Relaxed structures: ZrTi3Pt4Si4

In ZrTi3Pt4Si4, one Ti atom in 6 (site 1 of 3) was replaced by Mg, V or Ta. All runs used one cell of 24 atoms, in which the atoms and the lattice relaxed.

Mg substituting for Ti (site 1 of 3) in ZrTi3Pt4Si4 (Pm), 1 in 6, relaxed in r2SCAN:
24
Lattice="6.4135 3.8615 0.0128 -6.4135 3.8615 -0.0128 0.0148 3.8615 7.4188" pbc="T T T"
Pt -0.954 1.899 0.498
Pt -0.954 5.824 0.498
Si 1.485 1.905 0.881
Si 1.485 5.818 0.881
Zr -3.033 3.861 1.295
Zr 3.37 3.861 1.287
Mg 0.19 3.861 2.404
Ti 0.163 7.723 2.469
Si -1.654 5.849 2.844
Si 4.76 5.736 2.856
Pt -4.216 5.795 3.231
Pt 2.198 5.79 3.243
Pt -2.14 3.861 4.124
Pt -2.291 7.723 4.223
Si 1.712 7.723 4.636
Si 1.705 3.861 4.676
Ti -0.149 5.856 5.025
Ti -0.149 9.59 5.025
Ti -3.352 5.776 6.095
Ti 3.062 5.809 6.108
Si 4.92 7.723 6.431
Si -1.494 7.723 6.47
Pt -5.465 7.723 6.902
Pt 0.979 7.723 6.924

Mg substituting for Ti (site 1 of 3) in ZrTi3Pt4Si4 (Pm), 1 in 6, relaxed in PBEsol:
24
Lattice="6.3642 3.8447 0.0101 -6.3642 3.8447 -0.0101 0.0117 3.8447 7.3969" pbc="T T T"
Pt -0.949 1.889 0.483
Pt -0.949 5.8 0.483
Si 1.482 1.897 0.884
Si 1.482 5.792 0.884
Zr -3.005 3.845 1.297
Zr 3.349 3.845 1.286
Mg 0.192 3.845 2.396
Ti 0.168 7.689 2.453
Si 4.731 5.709 2.839
Si -1.633 5.825 2.829
Pt -4.175 5.769 3.231
Pt 2.189 5.765 3.241
Pt -2.137 3.845 4.107
Pt -2.273 7.689 4.206
Si 1.688 7.689 4.625
Si 1.679 3.845 4.665
Ti -0.153 5.826 5.013
Ti -0.153 9.553 5.013
Ti -3.339 5.752 6.076
Ti 3.026 5.782 6.086
Si 4.871 7.689 6.407
Si -1.493 7.689 6.45
Pt -5.424 7.689 6.896
Pt 0.967 7.689 6.91

V substituting for Ti (site 1 of 3) in ZrTi3Pt4Si4 (Pm), 1 in 6, spin-polarized, relaxed in r2SCAN:
24
Lattice="6.4106 3.8321 0.0095 -6.4106 3.8321 -0.0095 0.011 3.8321 7.3856" pbc="T T T"
Pt -0.944 1.914 0.484
Pt -0.944 5.75 0.484
Si 1.471 1.913 0.915
Si 1.471 5.751 0.915
Zr -3.029 3.832 1.284
Zr 3.358 3.832 1.306
V 0.207 3.832 2.418
Ti 0.183 7.664 2.431
Si -1.59 5.746 2.821
Si 4.821 5.75 2.83
Pt -4.169 5.737 3.23
Pt 2.242 5.759 3.24
Pt -2.237 3.832 4.161
Pt -2.274 7.664 4.168
Si 1.646 3.832 4.577
Si 1.665 7.664 4.622
Ti -0.146 5.761 4.986
Ti -0.146 9.568 4.986
Ti 3.038 5.746 6.084
Ti -3.373 5.75 6.075
Si -1.509 7.664 6.414
Si 4.902 7.664 6.438
Pt -5.458 7.664 6.86
Pt 0.947 7.664 6.898

V substituting for Ti (site 1 of 3) in ZrTi3Pt4Si4 (Pm), 1 in 6, spin-polarized, relaxed in PBEsol:
24
Lattice="6.3607 3.8038 0.0105 -6.3607 3.8038 -0.0105 0.0122 3.8038 7.3645" pbc="T T T"
Pt -0.938 1.905 0.462
Pt -0.938 5.703 0.462
Si 1.461 1.906 0.932
Si 1.461 5.701 0.932
Zr -3.002 3.804 1.285
Zr 3.341 3.804 1.313
V 0.191 3.804 2.421
Ti 0.195 7.608 2.41
Si -1.558 5.688 2.799
Si 4.803 5.724 2.809
Pt -4.122 5.696 3.231
Pt 2.239 5.715 3.242
Pt -2.238 7.608 4.14
Pt -2.229 3.804 4.158
Si 1.62 3.804 4.556
Si 1.64 7.608 4.611
Ti -0.152 5.708 4.97
Ti -0.152 9.507 4.97
Ti -3.357 5.711 6.059
Ti 3.004 5.7 6.07
Si -1.508 7.608 6.389
Si 4.854 7.608 6.426
Pt -5.409 7.608 6.844
Pt 0.94 7.608 6.883

Ta substituting for Ti (site 1 of 3) in ZrTi3Pt4Si4 (Pm), 1 in 6, relaxed in r2SCAN:
24
Lattice="6.439 3.8224 0.0093 -6.439 3.8224 -0.0093 0.0108 3.8224 7.4078" pbc="T T T"
Pt -0.946 1.914 0.467
Pt -0.946 5.731 0.467
Si 1.49 1.909 0.914
Si 1.49 5.736 0.914
Zr -3.044 3.822 1.294
Zr 3.383 3.822 1.3
Ta 0.179 3.822 2.446
Ti 0.194 7.645 2.426
Si -1.614 5.735 2.82
Si 4.825 5.732 2.829
Pt -4.163 5.727 3.246
Pt 2.276 5.74 3.255
Pt -2.281 3.822 4.203
Pt -2.253 7.645 4.177
Si 1.678 3.822 4.631
Si 1.653 7.645 4.628
Ti -0.149 5.72 4.99
Ti -0.149 9.569 4.99
Ti -3.388 5.729 6.1
Ti 3.051 5.738 6.109
Si -1.529 7.645 6.434
Si 4.917 7.645 6.46
Pt -5.485 7.645 6.891
Pt 0.939 7.645 6.902

Ta substituting for Ti (site 1 of 3) in ZrTi3Pt4Si4 (Pm), 1 in 6, relaxed in PBEsol:
24
Lattice="6.3916 3.8074 0.0086 -6.3916 3.8074 -0.0086 0.01 3.8074 7.3836" pbc="T T T"
Pt -0.939 1.907 0.456
Pt -0.939 5.708 0.456
Si 1.489 1.9 0.915
Si 1.489 5.715 0.915
Zr -3.017 3.807 1.294
Zr 3.364 3.807 1.299
Ta 0.184 3.807 2.431
Ti 0.196 7.615 2.411
Si -1.599 5.715 2.807
Si 4.792 5.707 2.816
Pt -4.133 5.706 3.242
Pt 2.258 5.717 3.251
Pt -2.262 3.807 4.178
Pt -2.238 7.615 4.158
Si 1.661 3.807 4.623
Si 1.634 7.615 4.614
Ti -0.156 5.7 4.98
Ti -0.156 9.53 4.98
Ti -3.369 5.706 6.077
Ti 3.023 5.716 6.085
Si -1.524 7.615 6.413
Si 4.874 7.615 6.435
Pt -5.447 7.615 6.88
Pt 0.935 7.615 6.889
